Relaxed structures: SiC

Films of SiC with (10-10) faces were cut to different thicknesses. Each has the bulk's composition, and bare surfaces. The in-plane lattice was held at the bulk's, and all atoms relaxed.

The (10-10) surface of SiC (P63/mmc), 5.0 Å film, relaxed in PBEsol (Quantum ESPRESSO):
8
Lattice="2.8518 0 0 0 4.7325 0 0 0 17.1268" pbc="T T F"
C 0 1.183 6.633
Si 1.426 0.054 7.345
Si 1.426 2.312 7.345
C 0 3.549 8.019
C 1.426 1.183 9.108
Si 0 2.42 9.781
Si 0 4.678 9.781
C 1.426 3.549 10.493

The (10-10) surface of SiC (P63/mmc), 5.0 Å film, relaxed in LDA (SIESTA):
8
Lattice="2.8449 0 0 0 4.7273 0 0 0 17.1268" pbc="T T F"
C 0 1.182 6.627
Si 1.422 0.049 7.341
Si 1.422 2.315 7.341
C 0 3.545 8.019
C 1.422 1.182 9.107
Si 0 2.412 9.786
Si 0 4.679 9.786
C 1.422 3.545 10.5

The (10-10) surface of SiC (P63/mmc), 7.4 Å film, relaxed in PBEsol (Quantum ESPRESSO):
12
Lattice="2.8518 0 0 0 4.7325 0 0 0 19.6028" pbc="T T F"
C 0 1.183 6.623
Si 1.426 0.054 7.338
Si 1.426 2.312 7.338
C 0 3.549 8.074
C 1.426 1.183 9.058
Si 0 0 9.801
Si 0 2.366 9.801
C 1.426 3.549 10.545
C 0 1.183 11.529
Si 1.426 2.421 12.264
Si 1.426 4.678 12.264
C 0 3.549 12.98

The (10-10) surface of SiC (P63/mmc), 7.4 Å film, relaxed in LDA (SIESTA):
12
Lattice="2.8449 0 0 0 4.7273 0 0 0 19.6028" pbc="T T F"
C 0 1.182 6.624
Si 1.422 0.05 7.344
Si 1.422 2.314 7.344
C 0 3.545 8.084
C 1.422 1.182 9.055
Si 0 0 9.801
Si 0 2.364 9.801
C 1.422 3.545 10.548
C 0 1.182 11.519
Si 1.422 2.413 12.259
Si 1.422 4.677 12.259
C 0 3.545 12.979

The (10-10) surface of SiC (P63/mmc), 9.9 Å film, relaxed in PBEsol (Quantum ESPRESSO):
16
Lattice="2.8518 0 0 0 4.7325 0 0 0 22.0789" pbc="T T F"
C 0 1.183 6.623
Si 1.426 0.059 7.342
Si 1.426 2.307 7.342
C 0 3.549 8.087
C 1.426 1.183 9.044
Si 0 0.006 9.801
Si 0 2.361 9.801
C 1.426 3.549 10.592
C 0 1.183 11.487
Si 1.426 2.372 12.277
Si 1.426 4.727 12.277
C 0 3.549 13.035
C 1.426 1.183 13.992
Si 0 2.425 14.737
Si 0 4.673 14.737
C 1.426 3.549 15.456

The (10-10) surface of SiC (P63/mmc), 9.9 Å film, relaxed in LDA (SIESTA):
16
Lattice="2.8449 0 0 0 4.7273 0 0 0 22.0789" pbc="T T F"
C 0 1.182 6.626
Si 1.422 0.054 7.352
Si 1.422 2.309 7.352
C 0 3.545 8.095
C 1.422 1.182 9.046
Si 0 0.005 9.805
Si 0 2.359 9.805
C 1.422 3.545 10.595
C 0 1.182 11.484
Si 1.422 2.369 12.274
Si 1.422 4.722 12.274
C 0 3.545 13.033
C 1.422 1.182 13.984
Si 0 2.418 14.727
Si 0 4.673 14.727
C 1.422 3.545 15.453

The (10-10) surface of SiC (P63/mmc), 12.4 Å film, relaxed in PBEsol (Quantum ESPRESSO):
20
Lattice="2.8518 0 0 0 4.7325 0 0 0 24.555" pbc="T T F"
C 0 1.183 6.63
Si 1.426 0.058 7.349
Si 1.426 2.308 7.349
C 0 3.549 8.093
C 1.426 1.183 9.044
Si 0 0.006 9.807
Si 0 2.36 9.807
C 1.426 3.549 10.603
C 0 1.183 11.476
Si 1.426 0 12.277
Si 1.426 2.366 12.277
C 0 3.549 13.079
C 1.426 1.183 13.952
Si 0 2.373 14.748
Si 0 4.726 14.748
C 1.426 3.549 15.511
C 0 1.183 16.462
Si 1.426 2.424 17.206
Si 1.426 4.674 17.206
C 0 3.549 17.925

The (10-10) surface of SiC (P63/mmc), 12.4 Å film, relaxed in LDA (SIESTA):
20
Lattice="2.8449 0 0 0 4.7273 0 0 0 24.555" pbc="T T F"
C 0 1.182 6.637
Si 1.422 0.053 7.363
Si 1.422 2.311 7.363
C 0 3.545 8.103
C 1.422 1.182 9.047
Si 0 0.006 9.815
Si 0 2.358 9.815
C 1.422 3.545 10.606
C 0 1.182 11.476
Si 1.422 0 12.277
Si 1.422 2.364 12.277
C 0 3.545 13.079
C 1.422 1.182 13.949
Si 0 2.369 14.74
Si 0 4.721 14.74
C 1.422 3.545 15.508
C 0 1.182 16.452
Si 1.422 2.416 17.192
Si 1.422 4.674 17.192
C 0 3.545 17.918
